Relaxed structures: Hf2ZrN2

The amount of Ti in Hf2ZrN2 was varied, by putting it in place of one Zr atom in cells of 35 and 20 atoms. In each cell the atoms and the lattice relaxed.

Ti substituting for Zr in Hf2ZrN2 (R-3m), 14.3% Ti, relaxed in PBE (VASP):
{"group": "R-3", "cell": {"a": 8.547, "c": 23.312}, "sites": [["Hf", "6c", 0, 0, 0.2214], ["Hf", "18f", 0.0467, 0.2379, 0.4452], ["Hf", "18f", 0.0473, 0.2367, 0.8889], ["N", "6c", 0, 0, 0.391], ["N", "18f", 0.0468, 0.233, 0.0565], ["N", "18f", 0.0475, 0.2383, 0.2756], ["Ti", "3a", 0, 0, 0], ["Zr", "18f", 0.0488, 0.2402, 0.6667]]}

Ti substituting for Zr in Hf2ZrN2 (R-3m), 25% Ti, relaxed in PBE (VASP):
{"group": "R-3m", "cell": {"a": 6.443, "c": 23.257}, "sites": [["Hf", "6c", 0, 0, 0.2217], ["Hf", "18h", 0.0017, 0.5009, 0.7779], ["N", "6c", 0, 0, 0.391], ["N", "18h", 0.0073, 0.5037, 0.6103], ["Ti", "3a", 0, 0, 0], ["Zr", "9e", 0, 0.5, 0]]}
